Relaxed structures: Rh8Co

Hydrostatic pressure was applied to Rh8Co. The atoms and the lattice relaxed at each pressure.

Rh8Co (I4/mmm), relaxed in PBEsol (Quantum ESPRESSO) (doubtful: the run may have ended in a false, metastable or unconverged electronic or spin state):
{"group": "I4/mmm", "cell": {"a": 7.956, "c": 3.748}, "sites": [["Co", "2a", 0, 0, 0], ["Rh", "8h", 0.1643, 0.1643, 0.5], ["Rh", "8i", 0, 0.3312, 0]]}

Rh8Co (I4/mmm), at 2 GPa, spin-polarized, relaxed in PBEsol (Quantum ESPRESSO) (doubtful: the cells may be in different spin or electronic states, so their differences needn't come from the stated change):
{"group": "I4/mmm", "cell": {"a": 7.949, "c": 3.745}, "sites": [["Co", "2a", 0, 0, 0], ["Rh", "8h", 0.1645, 0.1645, 0.5], ["Rh", "8i", 0, 0.3314, 0]]}

Rh8Co (I4/mmm), at 6 GPa, spin-polarized, relaxed in PBEsol (Quantum ESPRESSO) (doubtful: the cells may be in different spin or electronic states, so their differences needn't come from the stated change):
{"group": "I4/mmm", "cell": {"a": 7.914, "c": 3.728}, "sites": [["Co", "2a", 0, 0, 0], ["Rh", "8h", 0.1645, 0.1645, 0.5], ["Rh", "8i", 0, 0.3313, 0]]}

Rh8Co (I4/mmm), at 8 GPa, spin-polarized, relaxed in PBEsol (Quantum ESPRESSO) (doubtful: the cells may be in different spin or electronic states, so their differences needn't come from the stated change):
{"group": "I4/mmm", "cell": {"a": 7.897, "c": 3.72}, "sites": [["Co", "2a", 0, 0, 0], ["Rh", "8h", 0.1645, 0.1645, 0.5], ["Rh", "8i", 0, 0.3313, 0]]}
